Trigonal NiB2SiO6 from first principles

The starting structure is a calculated one from the Alexandria database (agm002199677).

How was it computed?
The geometry is from r2SCAN (VASP, 520 eV cutoff) under symmetry constraints. Single-point runs followed with the hybrid HSE06 (VASP) and AM05+SOC (VASP). Values from PBEsol (VASP) follow a separate relaxation.

Computing times, on virtual CPUs of a shared Intel Xeon server
Method | k-points | One run
r2SCAN (VASP) | 9×9×9 | not given
r2SCAN (GPAW) | 9×9×9 | 17 min on 8 CPUs
PBEsol (VASP) | 9×9×9 | not given
AM05+SOC (VASP) | 9×9×9 | not given
TPSS (VASP) | 9×9×9 | not given
HSE06 (VASP) | 8×8×8 | not given
DD-r2SCANH (VASP) | 5×5×5 | not given
RPA@r2SCAN (VASP) | n/a | not given
PBEsol+DMFT (w2dynamics) | 8×8×8 | not given
One run is the wall time to compute the 10-atom cell from scratch, at fixed geometry with those k-points, plus any analysis of its bands, orbitals and charges, which differs between methods. HSE06 (VASP) takes its exact exchange from every second k-point along each axis. One run of DD-r2SCANH (VASP) leaves out the run for its permittivity. The RPA's time for a cell covers about twenty starts of its program, on the primitive cell and several k-meshes, which count as one run. DMFT's k-points and times are for primitive cells, which can have fewer atoms, and one run covers its bands and all the iterations of its loop.

Bulk NiB2SiO6 was computed with parallel spins. At its relaxed geometry under PBEsol, the lower of two antiparallel starts ends within 15 meV per magnetic atom, so the true order is left open.

Where are the atoms?
Trigonal, R-3 (No. 148, hexagonal axes), with a = 4.481 Å, c = 13.880 Å
B 6c (0, 0, 0.2408)
O 18f (0.0339, 0.3228, 0.2421)
Si 3b (0, 0, 1/2)
Ni 3a (0, 0, 0)

Si has 6 O at 1.79 Å; Ni has 6 O at 2.09 Å; B has 3 O at 1.38 Å.

What does the calculation predict?
Property | Method and value
Band gap (eV) | r2SCAN gives 3.24, HSE06 gives 5.76, PBEsol gives 1.56, AM05+SOC gives 1.27
Formation energy (eV/atom) | r2SCAN gives −2.407, PBEsol gives −2.188
Spin moment per atom (μB) | r2SCAN gives 0.20, HSE06 gives 0.20, PBEsol gives 0.20, AM05+SOC gives 0.20
Volume per atom (Å³) | r2SCAN gives 8.04, PBEsol gives 8.00

In r2SCAN the valence edge is mainly Ni d and O p; the conduction edge is mainly Ni d. The hybrid DD-r2SCANH in the program VASP disagrees on the band gap, giving 7.48 eV. Dynamical mean-field theory (PBEsol+DMFT in w2dynamics; U = 8.9 eV and J = 0.93 eV on Ni d; a static U of 8 eV on O p) describes the paramagnet at 600 K. Such results depend on U and J, and a gap is typically 0.6 eV off. The paramagnet is an insulator, whose states are 56% Ni d just below the gap and 90% just above. It has a gap of about 6.2 eV and unscreened d moments of up to 1.9 μB.

What is known of its stability?
At 0 K, the machine-learned potential CHGNet 0.3.0 finds no imaginary vibration in a supercell of 80 atoms. The RPA's numerical error is about 5 meV per atom in a crystal with a clear gap and 15 in one without (40 in a magnetic metal), or at times three times that, so it doesn't resolve smaller differences. Its formation energies count from magnetic elements whose own energies can be 0.1 to 0.2 eV per atom off. In RPA@r2SCAN (VASP), at the r2SCAN geometry, this crystal's formation energy from the elements is −2.414 eV/atom.